Relaxed structures: BiSb3Te6

One point defect at a time was put into BiSb3Te6: Te-on-Sb antisite (site 2 of 3); Te vacancy (site 2 of 6). The perfect cell has 30 atoms. Its lattice was held, and the atoms relaxed.

BiSb3Te6 (Cm), relaxed in PBE+D3(BJ) (VASP):
{"group": "Cm", "cell": {"a": 7.455, "b": 4.299, "c": 20.087, "beta": 97.08}, "sites": [["Bi", "2a", 0.1998, 0.5, 0.0992], ["Sb", "2a", 0.1993, 0, 0.5987], ["Sb", "2a", 0.2996, 0, 0.898], ["Sb", "2a", 0.3014, 0.5, 0.4037], ["Te", "2a", 0.0003, 0.5, 0.5011], ["Te", "2a", 0.104, 0.5, 0.8129], ["Te", "2a", 0.1057, 0, 0.3183], ["Te", "2a", 0.3948, 0.5, 0.6839], ["Te", "2a", 0.3968, 0, 0.1887], ["Te", "2a", 0.4984, 0.5, 0.9954]]}

A neutral Te-on-Sb antisite (site 2 of 3) in BiSb3Te6 (Cm), 30-atom cell, relaxed in PBE+D3(BJ) (VASP):
30
Lattice="6.4558 3.7273 -0.0017 6.4521 -3.7208 -0.0008 -2.148 -1.2401 -19.9336" pbc="T T T"
Te 2.137 -1.242 -19.814
Te 6.445 -1.249 -19.815
Te 4.295 2.48 -19.831
Sb -0.01 -0.006 -17.897
Sb 4.294 0.002 -17.873
Sb 8.6 -0.003 -17.874
Te 4.277 -2.481 -16.173
Te 2.144 1.238 -16.17
Te 6.442 1.224 -16.173
Te 4.206 2.428 -13.731
Te 2.148 -1.241 -13.644
Te 6.451 -1.24 -13.645
Sb 4.306 0.03 -11.953
Sb 8.631 -0.007 -11.954
Te 0.028 0.016 -11.927
Te 4.32 -2.475 -10.027
Te 2.22 1.281 -9.973
Te 6.468 1.258 -10.028
Sb 4.311 2.489 -8.092
Sb 2.158 -1.225 -8.049
Sb 6.471 -1.239 -8.05
Te 4.312 0.012 -6.381
Te 8.618 0.008 -6.382
Te 0.053 0.03 -6.333
Te 4.306 -2.488 -3.75
Te 2.152 1.242 -3.759
Te 6.45 1.252 -3.751
Bi 2.148 -1.236 -1.972
Bi 6.455 -1.242 -1.973
Bi 4.307 2.487 -1.943

A neutral Te vacancy (site 2 of 6) in BiSb3Te6 (Cm), 30-atom cell, relaxed in PBE+D3(BJ) (VASP):
29
Lattice="6.4558 3.7273 -0.0017 6.4521 -3.7208 -0.0008 -2.148 -1.2401 -19.9336" pbc="T T T"
Te 2.154 -1.251 -19.859
Te 6.446 -1.229 -19.86
Te 4.311 2.489 -19.891
Sb 0.016 0.009 -17.917
Sb 4.304 -0.002 -17.932
Sb 8.603 0.008 -17.933
Te 4.298 -2.479 -16.228
Te 2.157 1.245 -16.181
Te 6.455 1.241 -16.229
Te 2.144 -1.233 -13.59
Te 6.457 -1.247 -13.591
Te 4.311 2.489 -13.604
Sb 4.307 0.002 -11.926
Sb 8.607 0.008 -11.927
Sb 0.012 0.007 -11.797
Te 4.246 -2.447 -9.928
Te 6.456 1.18 -9.928
Te 2.206 1.274 -9.933
Sb 6.461 -1.375 -7.98
Sb 2.036 -1.165 -7.979
Sb 4.427 2.556 -7.998
Te 4.302 -0.004 -6.411
Te 8.599 0.007 -6.412
Te 4.339 -2.507 -3.822
Te 2.126 1.227 -3.81
Te 6.45 1.29 -3.823
Bi 2.155 -1.249 -2.041
Bi 6.448 -1.23 -2.041
Bi 4.31 2.488 -2.017
